Monoclinic WAlS4 from first principles

WAlS4 was modelled from WAlO4 (C2/m) by replacing O by S.

Method
The geometry is from r2SCAN (500 eV cutoff) under symmetry constraints. Values from the hybrid HSE06, PBEsol and the machine-learned potential PET-MAD-S 1.6 follow a separate relaxation.

Computing times, on virtual CPUs of a shared AMD EPYC server
Method | k-points | One run
r2SCAN | 5×5×6 | 76 s on 1 CPU
PBEsol | 5×5×6 | 43 s on 1 CPU
r2SCAN (second run) | 5×5×6 | 56 s on 1 CPU
HSE06 | 5×5×6 | 89 s on 4 CPUs
PET-MAD-S 1.6 | n/a | under 1 s on 1 CPU
One run is the wall time to compute the 12-atom cell from scratch, at fixed geometry with those k-points, plus any analysis of its bands, orbitals and charges, which differs between methods.

Spin-orbit coupling is left out of the properties listed below, though the crystal holds W. The formation energy's elemental references include the S8 molecule. The density of states is a broadened average over interpolated bands, and can be 20% or more from the value at the Fermi level itself.

Properties
Property | Method and value
Band gap (eV) | r2SCAN gives 0.14, HSE06 gives 0.56, PBEsol gives 0.00
Formation energy (eV/atom) | r2SCAN gives −0.804, HSE06 gives −0.703, PBEsol gives −0.724
Volume per atom (Å³) | r2SCAN gives 19.00, HSE06 gives 18.95, PBEsol gives 17.67, PET-MAD-S 1.6 gives 18.86
Bulk modulus (GPa) | PBEsol gives 65, PET-MAD-S 1.6 gives 58
Density of states within 0.4 eV of E_F (states/eV per atom) | PBEsol gives 0.19
Shear modulus (GPa) | PBEsol gives 50, PET-MAD-S 1.6 gives 44
Debye temperature from elasticity (K) | PBEsol gives 386, PET-MAD-S 1.6 gives 366

Stability
At 0 K, r2SCAN finds no imaginary vibration at the zone centre.

Structure
data_WAlS4
_symmetry_space_group_name_H-M 'C2/m'
_symmetry_Int_Tables_number 12
_cell_length_a 11.118
_cell_length_b 6.769
_cell_length_c 6.109
_cell_angle_alpha 90
_cell_angle_beta 97.33
_cell_angle_gamma 90
loop_
_atom_site_label
_atom_site_fract_x
_atom_site_fract_y
_atom_site_fract_z
S1 0.1046 0 0.8586
S2 0.3637 0 0.1372
S3 0.132 0.2612 0.3428
Al1 0.2156 0 0.5639
W1 0 0.2929 0